Relaxed structures: HfTi2V3N6

A uniaxial stress strained HfTi2V3N6 along [001]. Positive strain is tensile. Indices refer to the conventional cell of the ordered crystal (C2/m). The atoms and the rest of the lattice relaxed, so that the only stress is the imposed one.

HfTi2V3N6 (C2/m), unstable to distortion according to a learned potential, relaxed in PBEsol (VASP):
{"group": "C2/m", "cell": {"a": 9.74, "b": 2.979, "c": 8.425, "beta": 114.67}, "sites": [["Hf", "2b", 0, 0.5, 0], ["N", "4i", 0.0025, 0.5, 0.2574], ["N", "4i", 0.1627, 0, 0.5796], ["N", "4i", 0.1764, 0, 0.087], ["Ti", "4i", 0.1711, 0, 0.3398], ["V", "2d", 0, 0.5, 0.5], ["V", "4i", 0.1647, 0, 0.8185]]}

HfTi2V3N6 (C2/m), -2% uniaxial strain along [001], relaxed in r2SCAN (VASP):
{"group": "C2/m", "cell": {"a": 9.821, "b": 3.015, "c": 8.319, "beta": 114.28}, "sites": [["Hf", "2b", 0, 0.5, 0], ["N", "4i", 0.0028, 0.5, 0.2574], ["N", "4i", 0.1635, 0, 0.5806], ["N", "4i", 0.1737, 0, 0.086], ["Ti", "4i", 0.1717, 0, 0.34], ["V", "2d", 0, 0.5, 0.5], ["V", "4i", 0.1662, 0, 0.8224]]}

HfTi2V3N6 (C2/m), -2% uniaxial strain along [001], relaxed in PBEsol (VASP):
{"group": "C2/m", "cell": {"a": 9.743, "b": 2.99, "c": 8.256, "beta": 114.24}, "sites": [["Hf", "2b", 0, 0.5, 0], ["N", "4i", 0.0027, 0.5, 0.2582], ["N", "4i", 0.1626, 0, 0.5804], ["N", "4i", 0.1758, 0, 0.0862], ["Ti", "4i", 0.1719, 0, 0.3397], ["V", "2d", 0, 0.5, 0.5], ["V", "4i", 0.1655, 0, 0.8224]]}

HfTi2V3N6 (C2/m), -1% uniaxial strain along [001], relaxed in r2SCAN (VASP):
{"group": "C2/m", "cell": {"a": 9.818, "b": 3.008, "c": 8.404, "beta": 114.5}, "sites": [["Hf", "2b", 0, 0.5, 0], ["N", "4i", 0.0028, 0.5, 0.257], ["N", "4i", 0.1635, 0, 0.5802], ["N", "4i", 0.1741, 0, 0.0865], ["Ti", "4i", 0.1713, 0, 0.3401], ["V", "2d", 0, 0.5, 0.5], ["V", "4i", 0.1657, 0, 0.8205]]}

HfTi2V3N6 (C2/m), -1% uniaxial strain along [001], relaxed in PBEsol (VASP):
{"group": "C2/m", "cell": {"a": 9.741, "b": 2.984, "c": 8.341, "beta": 114.46}, "sites": [["Hf", "2b", 0, 0.5, 0], ["N", "4i", 0.0026, 0.5, 0.2578], ["N", "4i", 0.1626, 0, 0.5801], ["N", "4i", 0.1761, 0, 0.0866], ["Ti", "4i", 0.1714, 0, 0.3397], ["V", "2d", 0, 0.5, 0.5], ["V", "4i", 0.165, 0, 0.8206]]}

HfTi2V3N6 (C2/m), +1% uniaxial strain along [001], relaxed in r2SCAN (VASP):
{"group": "C2/m", "cell": {"a": 9.814, "b": 2.996, "c": 8.574, "beta": 114.9}, "sites": [["Hf", "2b", 0, 0.5, 0], ["N", "4i", 0.0023, 0.5, 0.256], ["N", "4i", 0.1635, 0, 0.5789], ["N", "4i", 0.1747, 0, 0.0878], ["Ti", "4i", 0.1708, 0, 0.3402], ["V", "2d", 0, 0.5, 0.5], ["V", "4i", 0.1654, 0, 0.8159]]}

HfTi2V3N6 (C2/m), +1% uniaxial strain along [001], relaxed in PBEsol (VASP):
{"group": "C2/m", "cell": {"a": 9.739, "b": 2.973, "c": 8.509, "beta": 114.84}, "sites": [["Hf", "2b", 0, 0.5, 0], ["N", "4i", 0.0022, 0.5, 0.257], ["N", "4i", 0.1626, 0, 0.5788], ["N", "4i", 0.1768, 0, 0.0876], ["Ti", "4i", 0.1711, 0, 0.3399], ["V", "2d", 0, 0.5, 0.5], ["V", "4i", 0.1648, 0, 0.8163]]}

HfTi2V3N6 (C2/m), +2% uniaxial strain along [001], relaxed in r2SCAN (VASP):
{"group": "C2/m", "cell": {"a": 9.813, "b": 2.988, "c": 8.659, "beta": 115.13}, "sites": [["Hf", "2b", 0, 0.5, 0], ["N", "4i", 0.002, 0.5, 0.2556], ["N", "4i", 0.1634, 0, 0.5778], ["N", "4i", 0.1752, 0, 0.0887], ["Ti", "4i", 0.1706, 0, 0.3399], ["V", "2d", 0, 0.5, 0.5], ["V", "4i", 0.1649, 0, 0.8129]]}

HfTi2V3N6 (C2/m), +2% uniaxial strain along [001], relaxed in PBEsol (VASP):
{"group": "C2/m", "cell": {"a": 9.737, "b": 2.966, "c": 8.593, "beta": 115.06}, "sites": [["Hf", "2b", 0, 0.5, 0], ["N", "4i", 0.0019, 0.5, 0.2566], ["N", "4i", 0.1626, 0, 0.5779], ["N", "4i", 0.1772, 0, 0.0884], ["Ti", "4i", 0.1707, 0, 0.3397], ["V", "2d", 0, 0.5, 0.5], ["V", "4i", 0.1644, 0, 0.8132]]}

HfTi2V3N6 (C2/m), +2% uniaxial strain along [001], other dimensions held, relaxed in r2SCAN (VASP):
{"group": "C2/m", "cell": {"a": 9.85, "b": 3.002, "c": 8.659, "beta": 115.15}, "sites": [["Hf", "2b", 0, 0.5, 0], ["N", "4i", 0.0018, 0.5, 0.2555], ["N", "4i", 0.1637, 0, 0.5784], ["N", "4i", 0.1747, 0, 0.0888], ["Ti", "4i", 0.1701, 0, 0.3405], ["V", "2d", 0, 0.5, 0.5], ["V", "4i", 0.1652, 0, 0.8134]]}

HfTi2V3N6 (C2/m), +2% uniaxial strain along [001], other dimensions held, relaxed in PBEsol (VASP):
{"group": "C2/m", "cell": {"a": 9.774, "b": 2.979, "c": 8.593, "beta": 115.11}, "sites": [["Hf", "2b", 0, 0.5, 0], ["N", "4i", 0.0018, 0.5, 0.2566], ["N", "4i", 0.1628, 0, 0.5784], ["N", "4i", 0.1768, 0, 0.0885], ["Ti", "4i", 0.1704, 0, 0.3401], ["V", "2d", 0, 0.5, 0.5], ["V", "4i", 0.1647, 0, 0.8137]]}
